Trigonal PdAu2CuIn2 from first principles

PdAu2CuIn2 was derived from NiAu2CuIn2 (P3m1; itself made from Cu2In by substitution) by replacing Ni by Pd.

Quantum ESPRESSO relaxed the cell in PBEsol, with GBRV 1.5 ultrasoft PBEsol pseudopotentials, cutoffs of 50 Ry for the orbitals and 400 Ry for the density, and Gaussian smearing of 0.1 eV. A copy was also relaxed with the machine-learned potential PET-OMat-S.

Computing times, on virtual CPUs of a shared Intel Xeon server
Method | k-points | One run
PBEsol (Quantum ESPRESSO) | 10×10×7 | 1.9 min on 8 CPUs
r2SCAN (GPAW) | 10×10×7 | not given
OFR2 (VASP) | 10×10×7 | not given
RPA@r2SCAN (VASP) | n/a | not given
PET-OMat-S | n/a | under 1 s on 1 CPU
One run is the wall time to compute the 6-atom cell from scratch, at fixed geometry with those k-points, plus any analysis of its bands, orbitals and charges, which differs between methods. The RPA's time for a cell covers about twenty starts of its program, on the primitive cell and several k-meshes, which count as one run.

A machine-learned potential finds that this structure, once disturbed, distorts and gains at least 27 meV per atom. The density of states is a broadened average over interpolated bands, and can be 20% or more from the value at the Fermi level itself.

The crystal is trigonal (P3m1). Its primitive cell in JSON:
{"lattice_angstrom": [[4.5743, 0.0, 0.0], [-2.2872, 3.9615, 0.0], [0.0, 0.0, 5.6159]], "species": ["Pd", "Cu", "In", "In", "Au", "Au"], "fractional": [[0.3333, 0.6667, 0.7775], [0.0, 0.0, 0.5169], [0.6667, 0.3333, 0.7051], [0.3333, 0.6667, 0.2951], [0.0, 0.0, 0.0001], [0.6667, 0.3333, 0.2052]]}

Formation energy (eV/atom): PBEsol gives −0.199, PET-OMat-S gives −0.180
Volume per atom (Å³): PBEsol gives 16.96, PET-OMat-S gives 17.93
Density of states at E_F (states/eV per atom): PBEsol gives 0.26

It has no band gap in PBEsol.

At 0 K, PET-OMat-S finds almost no stiffness against one strain. The RPA's numerical error is about 5 meV per atom in a crystal with a clear gap and 15 in one without, or at times three times that, so it doesn't resolve smaller differences. In RPA@r2SCAN (VASP), at the PBEsol geometry and so with some strain energy, this crystal's formation energy from the elements is −0.238 eV/atom.